Relaxed structures: Zr4NbC5

One point defect at a time was put into Zr4NbC5: C vacancy (site 2 of 3); Zr vacancy (site 1 of 2). The perfect cell has 30 atoms. Its lattice was held, and the atoms relaxed.

Zr4NbC5 (R-3m), relaxed in PBEsol:
{"group": "R-3m", "cell": {"a": 3.267, "c": 40.057}, "sites": [["C", "3b", 0, 0, 0.5], ["C", "6c", 0, 0, 0.0989], ["C", "6c", 0, 0, 0.3023], ["Nb", "3a", 0, 0, 0], ["Zr", "6c", 0, 0, 0.2004], ["Zr", "6c", 0, 0, 0.3988]]}

Zr4NbC5 (R-3m), relaxed in r2SCAN+D3(BJ):
{"group": "R-3m", "cell": {"a": 3.284, "c": 40.276}, "sites": [["C", "3b", 0, 0, 0.5], ["C", "6c", 0, 0, 0.0988], ["C", "6c", 0, 0, 0.3023], ["Nb", "3a", 0, 0, 0], ["Zr", "6c", 0, 0, 0.2004], ["Zr", "6c", 0, 0, 0.3988]]}

A neutral C vacancy (site 2 of 3) in Zr4NbC5 (R-3m), 30-atom cell, relaxed in r2SCAN:
{"group": "C2/m", "cell": {"a": 5.707, "b": 9.885, "c": 13.606, "beta": 98.04}, "sites": [["C", "4h", 0, 0.1667, 0.5], ["C", "4i", 0.0975, 0, 0.2986], ["C", "4i", 0.1972, 0.5, 0.0932], ["C", "8j", 0.1006, 0.3323, 0.2987], ["C", "8j", 0.1981, 0.1664, 0.0934], ["Nb", "2a", 0, 0, 0], ["Nb", "4g", 0, 0.3344, 0], ["Zr", "4i", 0.1016, 0.5, 0.8046], ["Zr", "4i", 0.1869, 0, 0.606], ["Zr", "8j", 0.1024, 0.1667, 0.8075], ["Zr", "8j", 0.2096, 0.3258, 0.6059]]}

A neutral C vacancy (site 2 of 3) in Zr4NbC5 (R-3m), 30-atom cell, relaxed in PBEsol:
{"group": "C2/m", "cell": {"a": 5.659, "b": 9.802, "c": 13.485, "beta": 98.04}, "sites": [["C", "4h", 0, 0.1667, 0.5], ["C", "4i", 0.0971, 0, 0.2986], ["C", "4i", 0.1972, 0.5, 0.0932], ["C", "8j", 0.1008, 0.3322, 0.2986], ["C", "8j", 0.198, 0.1664, 0.0934], ["Nb", "2a", 0, 0, 0], ["Nb", "4g", 0, 0.3341, 0], ["Zr", "4i", 0.1016, 0.5, 0.8048], ["Zr", "4i", 0.1879, 0, 0.6058], ["Zr", "8j", 0.1023, 0.1667, 0.8074], ["Zr", "8j", 0.2089, 0.3263, 0.6057]]}

A neutral C vacancy (site 2 of 3) in Zr4NbC5 (R-3m), 30-atom cell, relaxed in r2SCAN+D3(BJ):
{"group": "C2/m", "cell": {"a": 5.687, "b": 9.851, "c": 13.559, "beta": 98.04}, "sites": [["C", "4h", 0, 0.1667, 0.5], ["C", "4i", 0.0974, 0, 0.2987], ["C", "4i", 0.1972, 0.5, 0.0933], ["C", "8j", 0.1006, 0.3323, 0.2987], ["C", "8j", 0.1981, 0.1664, 0.0934], ["Nb", "2a", 0, 0, 0], ["Nb", "4g", 0, 0.3343, 0], ["Zr", "4i", 0.1016, 0.5, 0.8045], ["Zr", "4i", 0.1875, 0, 0.6058], ["Zr", "8j", 0.1023, 0.1667, 0.8073], ["Zr", "8j", 0.2092, 0.3261, 0.6057]]}

A neutral Zr vacancy (site 1 of 2) in Zr4NbC5 (R-3m), 30-atom cell, relaxed in r2SCAN:
29
Lattice="-4.9424 -2.8535 0 0 5.7069 0 1.6475 -0.9512 -13.4724" pbc="T T T"
C -3.295 -0.001 -12.189
C 0.001 0 -12.205
C -1.647 2.854 -12.189
Zr -3.287 -1.898 -10.847
Zr -1.654 0.955 -10.837
Zr 0 3.796 -10.847
C -1.647 -0.951 -9.475
C -3.296 1.903 -9.475
C 0.001 1.902 -9.475
Zr -3.307 -0.007 -8.095
Zr 0.012 -0.007 -8.099
Zr -1.647 2.868 -8.095
C -3.295 -1.902 -6.759
C 0 3.804 -6.759
C -1.648 0.951 -6.707
Zr -1.648 -0.928 -5.345
Zr -3.275 1.891 -5.345
Zr -0.02 1.891 -5.345
C -3.409 -0.066 -4.04
C 0.114 -0.066 -4.041
C -1.647 2.985 -4.04
Zr -3.295 -1.902 -2.693
Zr 0 3.804 -2.693
C -1.647 -1.028 -1.148
C -3.362 1.941 -1.147
C 0.067 1.941 -1.148
Nb -3.263 0.019 -0.064
Nb -0.032 0.019 -0.065
Nb -1.648 2.816 -0.064

A neutral Zr vacancy (site 1 of 2) in Zr4NbC5 (R-3m), 30-atom cell, relaxed in PBEsol:
29
Lattice="-4.9008 -2.8295 0 0 5.659 0 1.6336 -0.9432 -13.3522" pbc="T T T"
C -3.267 0 -12.092
C 0 0 -12.1
C -1.633 2.83 -12.092
Zr -3.26 -1.882 -10.75
Zr 0 3.765 -10.75
Zr -1.64 0.947 -10.743
C -1.633 -0.943 -9.389
C -3.269 1.887 -9.389
C 0.001 1.886 -9.389
Zr -3.278 -0.006 -8.025
Zr 0.011 -0.006 -8.027
Zr -1.633 2.841 -8.025
C -3.267 -1.886 -6.69
C 0 3.772 -6.69
C -1.634 0.943 -6.647
Zr -1.634 -0.923 -5.298
Zr -3.25 1.876 -5.298
Zr -0.017 1.876 -5.298
C -3.362 -0.055 -3.998
C 0.095 -0.055 -3.998
C -1.634 2.939 -3.998
Zr -3.267 -1.886 -2.649
Zr 0 3.772 -2.649
C -1.634 -1.003 -1.162
C -3.319 1.916 -1.161
C 0.052 1.916 -1.162
Nb -3.236 0.019 -0.053
Nb -0.033 0.019 -0.054
Nb -1.634 2.792 -0.053

A neutral Zr vacancy (site 1 of 2) in Zr4NbC5 (R-3m), 30-atom cell, relaxed in r2SCAN+D3(BJ):
29
Lattice="-4.9255 -2.8437 0 0 5.6875 0 1.6418 -0.9479 -13.4253" pbc="T T T"
C 0.001 0 -12.164
C -3.284 0 -12.149
C -1.642 2.844 -12.149
Zr -3.276 -1.892 -10.809
Zr -1.649 0.952 -10.8
Zr 0 3.783 -10.809
C -1.641 -0.948 -9.442
C -3.285 1.897 -9.442
C 0 1.895 -9.442
Zr -3.295 -0.007 -8.067
Zr 0.012 -0.007 -8.071
Zr -1.642 2.857 -8.067
C -3.283 -1.896 -6.733
C -1.642 0.948 -6.684
C 0 3.791 -6.733
Zr -1.642 -0.925 -5.324
Zr -3.264 1.884 -5.324
Zr -0.02 1.884 -5.324
C -3.392 -0.063 -4.023
C 0.109 -0.063 -4.024
C -1.642 2.969 -4.023
Zr -3.284 -1.895 -2.679
Zr 0 3.791 -2.679
C -1.642 -1.021 -1.151
C -3.347 1.932 -1.15
C 0.063 1.932 -1.151
Nb -3.252 0.02 -0.064
Nb -0.033 0.019 -0.064
Nb -1.643 2.806 -0.064
